Computed properties of MgSn2TeO6 (Fm-3m)

MgSn2TeO6 was modelled from MgPb2TeO6 (Fm-3m) by replacing Pb by Sn.

Method
We optimised the atoms and lattice with plane-wave r2SCAN in our DFT code, keeping the symmetry. We then ran the hybrid HSEsol (VASP) on the result. For comparison we relaxed it with PBEsol (our DFT code).

Computing times, on virtual CPUs of a shared Intel Xeon (Granite Rapids) server
Method | k-points | One run
r2SCAN (our DFT code) | 6×6×6 | 16 s on 1 CPU
r2SCAN (VASP) | 6×6×6 | not given
PBEsol (our DFT code) | 6×6×6 | 9.3 s on 1 CPU
TPSS (VASP) | 6×6×6 | not given
HSEsol (VASP) | 3×3×3 | not given
One run is the wall time to compute the 10-atom cell from scratch, at fixed geometry with those k-points, plus any analysis of its bands, orbitals and charges, which differs between methods.

A machine-learned potential finds that this structure, once disturbed, distorts and gains at least 57 meV per atom. Spin-orbit coupling is left out of the properties listed below, though the crystal holds Te.

Properties
Band gap (eV): r2SCAN gives 2.65, HSEsol gives 3.18, PBEsol gives 2.08
Formation energy (eV/atom): r2SCAN gives −1.434, PBEsol gives −1.410
Volume per atom (Å³): r2SCAN gives 12.51, PBEsol gives 12.44
Harmonic-mean electron mass (m_e): r2SCAN gives 0.307, PBEsol gives 0.485
Harmonic-mean hole mass (m_e): r2SCAN gives 0.58, PBEsol gives 0.53
Long-wavelength refractive index: PBEsol gives 2.55

In r2SCAN the gap is direct; the valence edge is mainly O p and Sn s; the conduction edge is mainly Sn p.

Stability
At 0 K, PBEsol finds it unstable, with imaginary vibration at the zone centre (down to 150i cm⁻¹).

Structure
The crystal is cubic (Fm-3m). Its primitive cell in extended XYZ format, in Å:
10
Lattice="-2.8067 -2.8067 3.9693 -2.8067 2.8067 3.9693 -5.6135 0 0" pbc="T T T"
O -4.259 1.354 3.969
O -6.968 1.354 3.969
O -4.259 -1.354 3.969
O -5.613 0 5.884
O -5.613 0 2.054
O -6.968 -1.354 3.969
Mg 0 0 0
Te -5.613 0 3.969
Sn -8.42 0 5.954
Sn -2.807 0 1.985